Relaxed structures: IrRhZnSi

One point defect at a time was put into IrRhZnSi: Zn-on-Si antisite; Si-on-Ir antisite. The perfect cell has 64 atoms. Its lattice was held, and the atoms relaxed.

IrRhZnSi (F-43m), relaxed in PBEsol:
{"group": "F-43m", "cell": {"a": 5.905}, "sites": [["Ir", "4b", 0, 0, 0.5], ["Rh", "4a", 0, 0, 0], ["Si", "4c", 0.25, 0.25, 0.25], ["Zn", "4d", 0.25, 0.25, 0.75]]}

A neutral Zn-on-Si antisite in IrRhZnSi (F-43m), 64-atom cell, relaxed in r2SCAN:
{"group": "I-43m", "cell": {"a": 11.835}, "sites": [["Ir", "8c", 0.13, 0.13, 0.87], ["Ir", "24g", 0.1242, 0.1242, 0.3756], ["Rh", "8c", 0.1281, 0.1281, 0.1281], ["Rh", "24g", 0.1238, 0.375, 0.375], ["Si", "6b", 0, 0, 0.5], ["Si", "24g", 0.0003, 0.2499, 0.7501], ["Zn", "2a", 0, 0, 0], ["Zn", "8c", 0.249, 0.249, 0.249], ["Zn", "12d", 0, 0.25, 0.5], ["Zn", "12e", 0, 0, 0.2452]]}

A neutral Zn-on-Si antisite in IrRhZnSi (F-43m), 64-atom cell, relaxed in PBEsol:
{"group": "I-43m", "cell": {"a": 11.81}, "sites": [["Ir", "8c", 0.1297, 0.1297, 0.8703], ["Ir", "24g", 0.1243, 0.1243, 0.3755], ["Rh", "8c", 0.1281, 0.1281, 0.1281], ["Rh", "24g", 0.1239, 0.3751, 0.3751], ["Si", "6b", 0, 0, 0.5], ["Si", "24g", 0.0002, 0.2499, 0.7501], ["Zn", "2a", 0, 0, 0], ["Zn", "8c", 0.2491, 0.2491, 0.2491], ["Zn", "12d", 0, 0.25, 0.5], ["Zn", "12e", 0, 0, 0.2453]]}

A neutral Si-on-Ir antisite in IrRhZnSi (F-43m), 64-atom cell, relaxed in r2SCAN:
{"group": "I-43m", "cell": {"a": 11.835}, "sites": [["Ir", "6b", 0, 0, 0.5], ["Ir", "24g", 0.0007, 0.2506, 0.7494], ["Rh", "8c", 0.2489, 0.2489, 0.7511], ["Rh", "12d", 0, 0.25, 0.5], ["Rh", "12e", 0, 0, 0.2505], ["Si", "2a", 0, 0, 0], ["Si", "8c", 0.1299, 0.1299, 0.1299], ["Si", "24g", 0.1242, 0.1242, 0.6254], ["Zn", "8c", 0.1223, 0.1223, 0.8777], ["Zn", "24g", 0.1247, 0.1247, 0.3746]]}

A neutral Si-on-Ir antisite in IrRhZnSi (F-43m), 64-atom cell, relaxed in PBEsol:
{"group": "I-43m", "cell": {"a": 11.81}, "sites": [["Ir", "6b", 0, 0, 0.5], ["Ir", "24g", 0.001, 0.2507, 0.7493], ["Rh", "8c", 0.2489, 0.2489, 0.7511], ["Rh", "12d", 0, 0.25, 0.5], ["Rh", "12e", 0, 0, 0.2507], ["Si", "2a", 0, 0, 0], ["Si", "8c", 0.1301, 0.1301, 0.1301], ["Si", "24g", 0.1243, 0.1243, 0.6253], ["Zn", "8c", 0.1222, 0.1222, 0.8778], ["Zn", "24g", 0.1247, 0.1247, 0.3745]]}
